Relaxed structures: Au3In

Shear strain was applied to Au3In between [010] and [100]. The strain is the decrease of the right angle between them, in hundredths of a radian. Only the atoms relaxed in the strained cells.

Au3In (Pmmn), +0.75% shear strain between [010] and [100], relaxed in r2SCAN (VASP):
{"group": "P2/c", "cell": {"a": 4.698, "b": 5.215, "c": 7.612, "beta": 127.68}, "sites": [["Au", "2e", 0, 0.1624, 0.75], ["Au", "4g", 0.2486, 0.3344, 0.4984], ["In", "2f", 0.5, 0.1702, 0.25]]}

Au3In (Pmmn), +0.75% shear strain between [010] and [100], relaxed in PBEsol (VASP):
{"group": "P2/c", "cell": {"a": 4.676, "b": 5.159, "c": 7.53, "beta": 127.95}, "sites": [["Au", "2e", 0, 0.1654, 0.75], ["Au", "4g", 0.2483, 0.3345, 0.4981], ["In", "2f", 0.5, 0.168, 0.25]]}

Au3In (Pmmn), +1.5% shear strain between [010] and [100], relaxed in r2SCAN (VASP):
{"group": "P2/c", "cell": {"a": 4.698, "b": 5.215, "c": 7.584, "beta": 127.41}, "sites": [["Au", "2e", 0, 0.1623, 0.75], ["Au", "4g", 0.2488, 0.3345, 0.4984], ["In", "2f", 0.5, 0.1701, 0.25]]}

Au3In (Pmmn), +1.5% shear strain between [010] and [100], relaxed in PBEsol (VASP):
{"group": "P2/c", "cell": {"a": 4.676, "b": 5.159, "c": 7.503, "beta": 127.68}, "sites": [["Au", "2e", 0, 0.1653, 0.75], ["Au", "4g", 0.2485, 0.3347, 0.4981], ["In", "2f", 0.5, 0.1679, 0.25]]}

Au3In (Pmmn), +2.25% shear strain between [010] and [100], relaxed in r2SCAN (VASP):
{"group": "P2/c", "cell": {"a": 4.698, "b": 5.215, "c": 7.557, "beta": 127.14}, "sites": [["Au", "2e", 0, 0.1619, 0.75], ["Au", "4g", 0.249, 0.3348, 0.4984], ["In", "2f", 0.5, 0.1698, 0.25]]}

Au3In (Pmmn), +2.25% shear strain between [010] and [100], relaxed in PBEsol (VASP):
{"group": "P2/c", "cell": {"a": 4.676, "b": 5.159, "c": 7.475, "beta": 127.42}, "sites": [["Au", "2e", 0, 0.1648, 0.75], ["Au", "4g", 0.2487, 0.335, 0.4981], ["In", "2f", 0.5, 0.1676, 0.25]]}
